Relaxed structures: Mg14ZnGa

One point defect at a time was put into Mg14ZnGa: Zn-on-Mg antisite (next to 1 Ga, 10 Mg and 1 Zn); Zn interstitial; H interstitial. The perfect cell has 48 atoms. Its lattice was held, and the atoms relaxed.

A neutral Zn-on-Mg antisite (next to 1 Ga, 10 Mg and 1 Zn) in Mg14ZnGa (P-6m2), 48-atom cell, relaxed in r2SCAN:
48
Lattice="0 0 10.051 -9.3847 5.4182 0 0 -10.8365 0" pbc="T T T"
Zn -6.259 -7.205 0.008
Mg -3.112 -7.232 0.016
Mg -7.85 -4.456 0.041
Mg -1.55 -4.526 0.016
Mg -6.322 -1.81 0.041
Zn -3.146 -1.814 0.008
Mg -4.713 0.883 0.006
Mg -9.378 3.641 0.006
Mg -4.705 -8.116 2.504
Mg -1.416 -8.135 2.507
Mg -9.367 -5.385 2.509
Mg -6.253 -5.418 2.5
Mg -3.099 -5.435 2.513
Zn -7.74 -2.756 2.468
Mg -4.691 -2.712 2.5
Mg -1.58 -2.704 2.504
Mg -9.304 -0.124 2.507
Mg -6.276 -0.032 2.509
Mg -3.131 -0.039 2.504
Mg -7.788 2.73 2.504
Ga -6.258 -7.207 5.016
Mg -3.119 -7.231 5.017
Mg -4.676 -4.525 5.03
Mg -1.553 -4.52 5.017
Mg -7.854 -4.448 4.969
Mg -6.331 -1.811 4.969
Ga -3.144 -1.813 5.016
Mg -7.814 0.936 5.032
Mg -4.714 0.881 5.022
Mg -1.59 0.881 5.032
Mg -9.377 3.642 5.022
Ga -0.018 -7.214 5.051
Mg -0.001 -10.825 7.539
Mg -6.275 -5.435 7.547
Mg -3.123 -5.421 7.541
Mg -7.855 -2.689 7.543
Mg -4.687 -2.685 7.547
Mg -6.267 -0.005 7.539
Mg -3.142 -0.035 7.55
Mg -7.797 2.739 7.55
Mg -1.549 -8.116 7.557
Mg -0.002 -5.436 7.557
Mg -1.599 -2.689 7.553
Mg -4.728 2.729 7.553
Zn -0.003 -7.222 10.043
Mg -4.673 -4.526 10.045
Mg -7.811 0.938 10.049
Mg -1.589 0.877 10.049

A neutral Zn-on-Mg antisite (next to 1 Ga, 10 Mg and 1 Zn) in Mg14ZnGa (P-6m2), 48-atom cell, relaxed in PBEsol:
48
Lattice="0 0 10.0302 -9.3796 5.4153 0 0 -10.8307 0" pbc="T T T"
Zn -6.257 -7.201 0.008
Mg -3.11 -7.227 0.015
Mg -1.55 -4.524 0.015
Mg -7.849 -4.449 0.046
Mg -6.325 -1.809 0.046
Zn -3.145 -1.811 0.008
Mg -4.71 0.879 0.005
Mg -9.37 3.639 0.005
Mg -4.703 -8.11 2.495
Mg -1.415 -8.131 2.494
Mg -9.362 -5.383 2.505
Mg -6.25 -5.413 2.491
Mg -3.096 -5.433 2.509
Zn -7.746 -2.748 2.471
Mg -4.69 -2.711 2.491
Mg -1.581 -2.703 2.495
Mg -9.298 -0.124 2.494
Mg -6.272 -0.031 2.505
Mg -3.13 -0.041 2.496
Mg -7.783 2.731 2.496
Ga -6.257 -7.201 5.008
Mg -3.116 -7.228 5.005
Ga -0.009 -7.215 5.026
Mg -4.676 -4.521 5.021
Mg -1.552 -4.518 5.005
Mg -7.845 -4.448 4.959
Mg -6.323 -1.813 4.959
Ga -3.145 -1.812 5.008
Mg -7.812 0.934 5.019
Mg -4.71 0.884 5.012
Mg -1.588 0.883 5.019
Mg -9.374 3.637 5.012
Mg 0 -10.819 7.523
Mg -1.547 -8.112 7.543
Mg -6.272 -5.431 7.538
Mg -3.122 -5.418 7.524
Mg -0.002 -5.435 7.543
Mg -7.85 -2.688 7.53
Mg -4.686 -2.683 7.538
Mg -1.599 -2.687 7.541
Mg -6.263 -0.006 7.523
Mg -3.141 -0.036 7.535
Mg -7.792 2.738 7.535
Mg -4.725 2.728 7.541
Zn 0 -7.22 10.024
Mg -4.671 -4.524 10.025
Mg -7.806 0.938 10.027
Mg -1.588 0.876 10.027

A neutral Zn interstitial in Mg14ZnGa (P-6m2), 48-atom cell, relaxed in r2SCAN:
49
Lattice="0 0 10.051 -9.3847 5.4182 0 0 -10.8365 0" pbc="T T T"
Mg -3.066 -7.253 0.033
Zn -3.057 -1.728 0.027
Mg -1.5 0.861 0.002
Mg -1.55 -4.551 0.056
Mg -9.294 3.551 0.116
Zn -6.559 2.588 0.598
Mg -6.249 -5.528 2.296
Mg -7.841 -2.671 2.383
Mg -1.526 -8.141 2.515
Mg -3.151 -5.419 2.507
Mg -1.656 -2.695 2.546
Mg -4.707 -2.596 2.514
Mg -3.109 -0.012 2.527
Mg -6.299 0.11 2.465
Mg -9.372 5.405 2.501
Mg -4.676 -8.13 2.601
Mg -0.062 -5.481 2.641
Mg -7.952 2.684 2.802
Mg -7.865 -4.478 4.887
Mg -4.703 -4.487 4.897
Mg -1.561 -9.922 5.027
Ga -6.267 -7.21 5.028
Mg -3.092 -7.183 5.037
Ga -0.031 -7.238 5.027
Mg -6.338 -1.776 4.969
Ga -3.121 -1.774 5.021
Mg -4.706 0.855 5.029
Mg -1.634 -4.448 5.077
Mg -7.846 0.899 5.148
Mg -0.053 -1.777 5.157
Mg -6.301 -5.268 7.245
Mg -4.658 -2.617 7.411
Mg -1.556 -8.132 7.547
Mg -0.111 -5.456 7.522
Mg -7.887 -2.62 7.494
Mg -6.263 0.022 7.546
Mg -3.085 -0.027 7.525
Mg -4.691 2.702 7.48
Mg -9.36 -5.416 7.55
Mg -3.244 -5.429 7.579
Mg -1.59 -2.704 7.673
Mg -7.72 2.756 7.734
Zn -5.65 -6.444 9.465
Mg -7.752 -4.513 9.937
Zn -0.063 -7.324 10.028
Mg -4.492 -4.188 10.045
Mg -6.219 -1.813 9.989
Mg -8.02 0.538 10.045
Mg -4.595 0.797 10.024

A neutral Zn interstitial in Mg14ZnGa (P-6m2), 48-atom cell, relaxed in PBEsol:
49
Lattice="0 0 10.0302 -9.3796 5.4153 0 0 -10.8307 0" pbc="T T T"
Mg -3.058 -7.248 0.03
Zn -3.053 -1.722 0.03
Mg -1.5 0.86 0.001
Mg -1.545 -4.551 0.056
Mg -9.29 3.549 0.116
Zn -6.567 2.582 0.595
Mg -6.246 -5.53 2.29
Mg -7.839 -2.668 2.377
Mg -1.523 -8.135 2.508
Mg -3.149 -5.417 2.504
Mg -1.658 -2.691 2.536
Mg -4.705 -2.593 2.514
Mg -3.11 -0.013 2.52
Mg -6.299 0.112 2.459
Mg -9.367 5.404 2.496
Mg -4.673 -8.125 2.586
Mg -0.06 -5.478 2.635
Mg -7.953 2.686 2.8
Mg -7.862 -4.472 4.877
Mg -4.703 -4.485 4.888
Mg -1.561 -9.917 5.015
Ga -6.26 -7.207 5.017
Mg -3.093 -7.18 5.027
Ga -0.031 -7.234 5.015
Mg -6.336 -1.773 4.959
Ga -3.122 -1.772 5.012
Mg -4.704 0.859 5.015
Mg -1.635 -4.444 5.067
Mg -0.057 -1.776 5.15
Mg -7.843 0.902 5.138
Mg -6.3 -5.264 7.231
Mg -4.654 -2.618 7.397
Mg -1.553 -8.127 7.53
Mg -0.113 -5.455 7.502
Mg -9.355 -5.414 7.535
Mg -7.884 -2.619 7.484
Mg -6.259 0.022 7.529
Mg -3.083 -0.028 7.509
Mg -4.688 2.7 7.469
Mg -3.244 -5.425 7.563
Mg -1.591 -2.702 7.66
Mg -7.71 2.756 7.725
Zn -5.638 -6.436 9.45
Mg -7.747 -4.515 9.918
Zn -0.065 -7.33 10.003
Mg -4.478 -4.18 10.029
Mg -6.209 -1.815 9.97
Mg -8.017 0.522 10.019
Mg -4.595 0.8 10.002

A neutral H interstitial in Mg14ZnGa (P-6m2), 48-atom cell, relaxed in r2SCAN:
{"group": "P31m", "cell": {"a": 10.836, "c": 10.051}, "sites": [["Ga", "3c", 0, 0.6707, 0.5011], ["H", "1a", 0, 0, 0.6093], ["Mg", "3c", 0, 0.1675, 0.9993], ["Mg", "3c", 0, 0.1679, 0.4993], ["Mg", "3c", 0, 0.3334, 0.7504], ["Mg", "3c", 0, 0.3338, 0.2498], ["Mg", "3c", 0, 0.8299, 0.7521], ["Mg", "3c", 0, 0.8305, 0.2484], ["Mg", "6d", 0.1639, 0.6667, 0.7515], ["Mg", "6d", 0.164, 0.6672, 0.2498], ["Mg", "6d", 0.1657, 0.5007, 0.5005], ["Mg", "6d", 0.1662, 0.4997, 0.0004], ["Zn", "3c", 0, 0.6653, 0.0012]]}

A neutral H interstitial in Mg14ZnGa (P-6m2), 48-atom cell, relaxed in PBEsol:
{"group": "P31m", "cell": {"a": 10.831, "c": 10.03}, "sites": [["Ga", "3c", 0, 0.3297, 0.4991], ["H", "1a", 0, 0, 0.3877], ["Mg", "3c", 0, 0.1695, 0.7518], ["Mg", "3c", 0, 0.1702, 0.2477], ["Mg", "3c", 0, 0.666, 0.7502], ["Mg", "3c", 0, 0.6665, 0.2497], ["Mg", "3c", 0, 0.8319, 0.501], ["Mg", "3c", 0, 0.8325, 0.0006], ["Mg", "6d", 0.1638, 0.4971, 0.2482], ["Mg", "6d", 0.1639, 0.4967, 0.7506], ["Mg", "6d", 0.1659, 0.6651, 0.4995], ["Mg", "6d", 0.1662, 0.6664, 0.9996], ["Zn", "3c", 0, 0.335, 0.9988]]}
